Crystal record: TiNbAgCu (P4mm)

This crystal was derived from TiNbRuCu (P4mm; itself made from TiRu by substitution) by replacing Ru by Ag.

The DFT code relaxed the cell in PBEsol, with the DFT code's soft PAW datasets, plane waves to 420 eV, Gaussian smearing of 0.1 eV. A copy was also relaxed with the machine-learned potential MACE-MPA-0.

Computing times, on virtual CPUs of a shared Intel Xeon (Granite Rapids) server
Method | k-points | One run
PBEsol | 13×13×6 | 81 s on 1 CPU
r2SCAN | 13×13×6 | 78 s on 1 CPU
MACE-MPA-0 | n/a | under 1 s on 1 CPU
One run is the wall time to compute the 4-atom cell from scratch, at fixed geometry with those k-points, plus any analysis of its bands, orbitals and charges, which differs between methods.

The cell's proportions changed by 39% as it relaxed. The plasma energy is the unscreened one, from the bands' slopes on the Fermi surface, which was sampled on a fine grid of its own, and not on the k-mesh. It is not the plasmon's energy, which is shifted by transitions between bands. Among metals that have been measured, Drude fits to optical data mostly come within 10% of such values for simple and noble metals. They are up to about 40% lower for transition metals and their compounds, and lower still for strongly correlated ones. The mean over directions is a root mean square, and can be far from the value in any one direction: here the values in the basal plane and along c differ by a factor of up to 1.7. The resistivity is only the part that phonons cause in a perfect, ordered crystal, by the Boltzmann equation with harmonic phonons and no thermal expansion. In tests, half of 39 compounds measured 1.2 to 2 times PBEsol's, in part from their defects. A third measured more, carbides often several times as much, and a few somewhat less. The mean over directions is the inverse of the mean conductivity, and is near a polycrystal's value.

The crystal is tetragonal (P4mm). Its primitive cell in JSON:
{"lattice_angstrom": [[2.7557, 0.0, 0.0], [0.0, 2.7557, 0.0], [0.0, 0.0, 8.0691]], "species": ["Ti", "Cu", "Nb", "Ag"], "fractional": [[0.0, 0.0, 0.5201], [0.5, 0.5, 0.7435], [0.0, 0.0, 0.9798], [0.5, 0.5, 0.2567]]}

Property | Method and value
Formation energy (eV/atom) | PBEsol gives 0.059, MACE-MPA-0 gives 0.077
Volume per atom (Å³) | PBEsol gives 15.32, MACE-MPA-0 gives 16.15
Resistivity from phonons at 300 K (mean over directions), in μΩ cm | PBEsol gives 23.3
Drude plasma energy (mean over directions), in eV | PBEsol gives 5.72

It has no band gap in PBEsol, and the states at the Fermi level are mainly Ti d and Nb d.

At 0 K, PBEsol finds no imaginary vibration in a supercell of 128 atoms. In PBEsol it is unstable against its elements.